Relaxed structures: BaS2

Biaxial strain was applied to BaS2 in the (001) plane. Positive strain is tensile. The atoms and the rest of the lattice relaxed, so that the only stress is the imposed one.

BaS2 (C2/c), +1% biaxial strain in the (001) plane, relaxed in PBEsol (VASP):
{"group": "C2/c", "cell": {"a": 9.194, "b": 4.744, "c": 8.913, "beta": 118.32}, "sites": [["Ba", "4e", 0, 0.1407, 0.75], ["S", "8f", 0.1604, 0.3554, 0.5217]]}

BaS2 (C2/c), +1% biaxial strain in the (001) plane, relaxed in WC (SIESTA):
{"group": "C2/c", "cell": {"a": 9.185, "b": 4.752, "c": 8.924, "beta": 117.44}, "sites": [["Ba", "4e", 0, 0.1372, 0.25], ["S", "8f", 0.1595, 0.3618, 0.0219]]}

BaS2 (C2/c), +2% biaxial strain in the (001) plane, relaxed in PBEsol (VASP):
{"group": "C2/c", "cell": {"a": 9.284, "b": 4.791, "c": 8.858, "beta": 118.79}, "sites": [["Ba", "4e", 0, 0.1416, 0.25], ["S", "8f", 0.1616, 0.3545, 0.0221]]}

BaS2 (C2/c), +2% biaxial strain in the (001) plane, relaxed in WC (SIESTA):
{"group": "C2/c", "cell": {"a": 9.275, "b": 4.799, "c": 8.879, "beta": 118.02}, "sites": [["Ba", "4e", 0, 0.139, 0.75], ["S", "8f", 0.1606, 0.3601, 0.5223]]}

BaS2 (C2/c), +3% biaxial strain in the (001) plane, relaxed in PBEsol (VASP):
{"group": "C2/c", "cell": {"a": 9.376, "b": 4.838, "c": 8.803, "beta": 119.28}, "sites": [["Ba", "4e", 0, 0.1426, 0.75], ["S", "8f", 0.1629, 0.3536, 0.5226]]}

BaS2 (C2/c), +3% biaxial strain in the (001) plane, relaxed in WC (SIESTA):
{"group": "C2/c", "cell": {"a": 9.366, "b": 4.846, "c": 8.83, "beta": 118.59}, "sites": [["Ba", "4e", 0, 0.1404, 0.25], ["S", "8f", 0.1618, 0.3587, 0.0228]]}

BaS2 (C2/c), +3% biaxial strain in the (001) plane, other dimensions held, relaxed in PBEsol (VASP):
{"group": "C2/c", "cell": {"a": 9.376, "b": 4.838, "c": 9.024, "beta": 118.57}, "sites": [["Ba", "4e", 0, 0.1404, 0.25], ["S", "8f", 0.1618, 0.3546, 0.0206]]}

BaS2 (C2/c), +3% biaxial strain in the (001) plane, other dimensions held, relaxed in WC (SIESTA):
{"group": "C2/c", "cell": {"a": 9.367, "b": 4.846, "c": 9.019, "beta": 117.51}, "sites": [["Ba", "4e", 0, 0.1373, 0.75], ["S", "8f", 0.1609, 0.3609, 0.5209]]}
